NaAgGa2S2Te2 (C2)

This crystal was built from AgAlSTe (I212121) by replacing 50% of the Ag by Na in an ordered pattern, then replacing Al by Ga.

The geometry is from r2SCAN (500 eV cutoff) under symmetry constraints. Values from the hybrid HSE06, PBEsol and the machine-learned potential MACE-MPA-0+D3(BJ) follow a separate relaxation.

Computing times, on virtual CPUs of a shared Intel Xeon server
Method | k-points | One run
r2SCAN | 5×5×5 | 3.3 min on 2 CPUs
PBEsol | 5×5×5 | 4.3 min on 1 CPU
r2SCAN+D3(BJ)-ATM | 5×5×5 | 3.3 min on 1 CPU
DD-RSH-CAM | 3×3×3 | 5 min on 1 CPU
HSE06 | 3×3×3 | 2.8 min on 2 CPUs
MACE-MPA-0+D3(BJ) | n/a | under 1 s on 1 CPU
One run is the wall time to compute the 8-atom cell from scratch, at fixed geometry with those k-points, plus any analysis of its bands, orbitals and charges, which differs between methods. One run of DD-RSH-CAM leaves out the run for its permittivity. Semilocal runs correct the energies, forces and stresses of HSE06 for a coarse k-mesh, and a single run's time leaves them out.

Spin-orbit coupling is left out of the properties listed below, though the crystal holds Te. The formation energy's elemental references include the S8 molecule. The HSE06 k-mesh is coarse, which can put its gap about 0.05 eV off.

The crystal is monoclinic (C2). Its primitive cell in fractional coordinates:
a, b, c = 6.85, 6.85, 7.031 Å; α, β, γ = 128.33°, 123.83°, 78°
Ga 0.3733 0.6233 0.75
Ga 0.1413 0.8913 0.25
S 0.0703 0.271 0.3256
S 0.4454 0.7447 0.1744
Na 0.8 0.05 0.75
Ag 0.6502 0.4002 0.25
Te 0.767 0.5192 0.7667
Te 0.2525 0.0004 0.7333

Na has 2 S at 2.71 and 2 Te at 3.11 Å; Ga has 2 S at 2.30 to 2.31 and 2 Te at 2.60 to 2.63 Å; Ag has 2 S at 2.68 and 2 Te at 2.80 Å.

Property | r2SCAN | HSE06 | PBEsol | MACE-MPA-0+D3(BJ)
Band gap (eV) | 1.79 | 2.23 | 1.20 | n/a
Formation energy (eV/atom) | −0.687 | −0.681 | −0.538 | −0.572
Volume per atom (Å³) | 26.27 | 26.65 | 25.52 | 25.38
Mean static permittivity | 10.2 | n/a | n/a | n/a
Bulk modulus (GPa) | n/a | 35 | n/a | 35
Harmonic-mean electron mass (m_e) | 0.182 | 0.183 | n/a | n/a

In r2SCAN the gap is direct; the valence edge is mainly Te p and S p.

At 0 K, r2SCAN finds no imaginary vibration at the zone centre.